Crystal record: Ca5Bi3 (P63/mcm)

This crystal was modelled from Ba5Bi3 (P63/mcm) by replacing Ba by Ca.

The geometry is from PBEsol (VASP, 500 eV cutoff) under symmetry constraints. Values from the machine-learned potential PET-OMAD-S follow a separate relaxation.

Computing times, on virtual CPUs of a shared server
Method | k-points | One run
PBEsol (VASP) | 3×3×4 | 85 s on 12 CPUs
revTPSS (VASP) | 3×3×4 | 8.4 min on 8 CPUs
PET-OMAD-S | n/a | under 1 s on 1 CPU
One run is the wall time to compute the 16-atom cell from scratch, at fixed geometry with those k-points, plus any analysis of its bands, orbitals and charges, which differs between methods.

The crystal is hexagonal (P63/mcm). Its primitive cell in extended XYZ format, in Å:
16
Lattice="9.1444 0 0 -4.5722 7.9193 0 0 0 6.9586" pbc="T T T"
Ca 0 5.28 0
Ca 4.572 2.64 3.479
Ca 4.572 2.64 0
Ca 0 5.28 3.479
Ca 6.853 0 1.74
Ca 3.427 5.935 5.219
Ca -1.146 1.984 5.219
Ca -3.427 5.935 1.74
Ca 1.146 1.984 1.74
Ca 2.291 0 5.219
Bi 3.57 0 1.74
Bi 1.785 3.091 5.219
Bi -2.787 4.828 5.219
Bi -1.785 3.091 1.74
Bi 2.787 4.828 1.74
Bi 5.575 0 5.219

Formation energy (eV/atom): PBEsol gives −0.897, PET-OMAD-S gives −0.904
Volume per atom (Å³): PBEsol gives 31.50, PET-OMAD-S gives 31.41
Bulk modulus (GPa): PET-OMAD-S gives 34

It has no band gap in PBEsol.

At 0 K, PET-OMAD-S finds no imaginary vibration in a supercell of 32 atoms.